Relaxed structures: GeSi3O8

A uniaxial stress strained GeSi3O8 along [0001]. Positive strain is tensile. The atoms and the rest of the lattice relaxed, so that the only stress is the imposed one.

GeSi3O8 (P3), -1.6% uniaxial strain along [0001], relaxed in PBEsol (Quantum ESPRESSO):
{"group": "P3", "cell": {"a": 5.098, "c": 8.615}, "sites": [["Ge", "1b", "1/3", "2/3", 0.0581], ["O", "1b", "1/3", "2/3", 0.2567], ["O", "1c", "2/3", "1/3", 0.7488], ["O", "3d", 0.0002, 0.5837, 0.5031], ["O", "3d", 0.3862, 0.0141, 0.9958], ["Si", "1b", "1/3", "2/3", 0.4423], ["Si", "1c", "2/3", "1/3", 0.5628], ["Si", "1c", "2/3", "1/3", 0.9345]]}

GeSi3O8 (P3), -0.8% uniaxial strain along [0001], relaxed in PBEsol (Quantum ESPRESSO):
{"group": "P3", "cell": {"a": 5.083, "c": 8.685}, "sites": [["Ge", "1b", "1/3", "2/3", 0.0594], ["O", "1b", "1/3", "2/3", 0.2571], ["O", "1c", "2/3", "1/3", 0.7487], ["O", "3d", 0.0002, 0.5849, 0.5032], ["O", "3d", 0.3856, 0.0139, 0.9955], ["Si", "1b", "1/3", "2/3", 0.4416], ["Si", "1c", "2/3", "1/3", 0.5637], ["Si", "1c", "2/3", "1/3", 0.9335]]}

GeSi3O8 (P3), +0.8% uniaxial strain along [0001], relaxed in PBEsol (Quantum ESPRESSO):
{"group": "P3", "cell": {"a": 5.051, "c": 8.826}, "sites": [["Ge", "1b", "1/3", "2/3", 0.0618], ["O", "1b", "1/3", "2/3", 0.2576], ["O", "1c", "2/3", "1/3", 0.7486], ["O", "3d", 0.0002, 0.5874, 0.5034], ["O", "3d", 0.3844, 0.0134, 0.9948], ["Si", "1b", "1/3", "2/3", 0.4405], ["Si", "1c", "2/3", "1/3", 0.5654], ["Si", "1c", "2/3", "1/3", 0.9315]]}

GeSi3O8 (P3), +1.6% uniaxial strain along [0001], relaxed in PBEsol (Quantum ESPRESSO):
{"group": "P3", "cell": {"a": 5.036, "c": 8.896}, "sites": [["Ge", "1b", "1/3", "2/3", 0.063], ["O", "1b", "1/3", "2/3", 0.2579], ["O", "1c", "2/3", "1/3", 0.7485], ["O", "3d", 0.0001, 0.5886, 0.5034], ["O", "3d", 0.3837, 0.0131, 0.9945], ["Si", "1b", "1/3", "2/3", 0.4399], ["Si", "1c", "2/3", "1/3", 0.5662], ["Si", "1c", "2/3", "1/3", 0.9306]]}

GeSi3O8 (P3), +1.6% uniaxial strain along [0001], other dimensions held, relaxed in PBEsol (Quantum ESPRESSO):
{"group": "P3", "cell": {"a": 5.067, "c": 8.896}, "sites": [["Ge", "1b", "1/3", "2/3", 0.0628], ["O", "1b", "1/3", "2/3", 0.2578], ["O", "1c", "2/3", "1/3", 0.7485], ["O", "3d", 0.0001, 0.5823, 0.5034], ["O", "3d", 0.3882, 0.013, 0.9946], ["Si", "1b", "1/3", "2/3", 0.44], ["Si", "1c", "2/3", "1/3", 0.5661], ["Si", "1c", "2/3", "1/3", 0.9308]]}
